Relaxed structures: TiVO4

A uniaxial stress strained TiVO4 along [010]. Positive strain is tensile. Indices refer to the conventional cell of the ordered crystal (Cmmm). On the tetragonal axes of the simpler crystal in which Ti and V aren't told apart, [010] is of the type <110>. The atoms and the rest of the lattice relaxed, so that the only stress is the imposed one.

TiVO4 (Cmmm), -1% uniaxial strain along [010], spin-polarized, relaxed in PBE (VASP):
{"group": "Cmmm", "cell": {"a": 6.512, "b": 6.512, "c": 2.916}, "sites": [["O", "4h", 0.1987, 0.5, 0.5], ["O", "4i", 0, 0.193, 0], ["Ti", "2b", 0, 0.5, 0], ["V", "2d", 0, 0, 0.5]]}

TiVO4 (Cmmm), -2% uniaxial strain along [010], spin-polarized, relaxed in PBE (VASP):
{"group": "Cmmm", "cell": {"a": 6.446, "b": 6.504, "c": 2.928}, "sites": [["O", "4g", 0.193, 0, 0], ["O", "4j", 0, 0.3011, 0.5], ["Ti", "2b", 0, 0.5, 0], ["V", "2d", 0, 0, 0.5]]}

TiVO4 (Cmmm), -3% uniaxial strain along [010], spin-polarized, relaxed in PBE (VASP):
{"group": "Cmmm", "cell": {"a": 6.38, "b": 6.493, "c": 2.945}, "sites": [["O", "4g", 0.1928, 0, 0], ["O", "4j", 0, 0.3009, 0.5], ["Ti", "2b", 0, 0.5, 0], ["V", "2d", 0, 0, 0.5]]}

TiVO4 (Cmmm), -3% uniaxial strain along [010], other dimensions held, spin-polarized, relaxed in PBE (VASP):
{"group": "Cmmm", "cell": {"a": 6.38, "b": 6.518, "c": 2.906}, "sites": [["O", "4g", 0.1935, 0, 0], ["O", "4j", 0, 0.3004, 0.5], ["Ti", "2b", 0, 0.5, 0], ["V", "2d", 0, 0, 0.5]]}
